Relaxed structures: LiAgTa2Te6

One point defect at a time was put into LiAgTa2Te6: Te vacancy (next to 2 Ag, 3 Ta and 7 Te); Te vacancy (next to 2 Li, 3 Ta and 7 Te). The perfect cell has 30 atoms. Its lattice was held, and the atoms relaxed.

A neutral Te vacancy (next to 2 Ag, 3 Ta and 7 Te) in LiAgTa2Te6 (C2/m), 30-atom cell, relaxed in PBEsol:
29
Lattice="0.0641 0 8.8398 -7.6331 -5.4866 -0.0589 7.6331 -5.4866 0.0589" pbc="T T T"
Li -0.363 -7.417 0.337
Li -0.363 -3.556 0.337
Te 4.94 -7.295 0.53
Te -2.587 -5.487 0.487
Te 4.94 -3.678 0.53
Ta -4.092 -7.276 2.146
Te -6.286 -5.487 2.063
Ta -4.092 -3.697 2.146
Ta 3.63 -5.487 2.24
Te 1.473 -7.242 2.353
Te 1.473 -3.731 2.353
Te -2.52 -5.487 3.759
Te 4.952 -7.301 3.885
Te 4.952 -3.672 3.885
Ag 7.497 -5.487 4.417
Te -5.143 -7.195 4.901
Te -5.143 -3.778 4.901
Ag 1.123 -6.871 5.128
Ag 1.123 -4.102 5.128
Ta 4.123 -7.656 6.601
Te -1.262 -7.246 6.584
Ta -3.508 -5.487 6.59
Te 5.978 -5.487 6.619
Te -1.262 -3.727 6.584
Ta 4.123 -3.317 6.601
Te 2.414 -5.487 7.243
Te 2.444 -9.151 8.275
Te 2.444 -1.822 8.275
Li -7.378 -5.487 8.383

A neutral Te vacancy (next to 2 Li, 3 Ta and 7 Te) in LiAgTa2Te6 (C2/m), 30-atom cell, relaxed in PBEsol:
29
Lattice="0.0641 0 8.8398 -7.6331 -5.4866 -0.0589 7.6331 -5.4866 0.0589" pbc="T T T"
Li -0.471 -7.316 0.427
Te -2.502 -5.372 0.608
Te 5.131 -3.772 0.667
Te -6.251 -5.545 2.119
Ta -4.014 -7.316 2.229
Te 1.453 -7.316 2.239
Te 1.382 -3.599 2.178
Ta 3.498 -5.371 2.309
Ta -4.135 -3.774 2.251
Te 5.042 -7.316 3.612
Te -2.496 -9.138 3.871
Te -2.496 -5.493 3.871
Ag -0.043 -3.39 4.446
Ag -0.043 -0.268 4.446
Ag -0.009 -7.316 4.462
Te 2.482 -9.201 5.029
Te 2.482 -5.43 5.029
Te 2.56 -1.829 5.029
Ta 4.011 -7.316 6.501
Ta -3.554 -5.479 6.625
Te -1.407 -7.316 6.727
Ta 4.08 -3.666 6.684
Te -1.479 -3.586 6.706
Te 6.154 -5.559 6.764
Te 2.736 -9.027 8.336
Te -4.971 -7.316 8.288
Te 2.736 -5.604 8.336
Li -7.009 -5.354 8.317
Li 0.624 -3.791 8.375
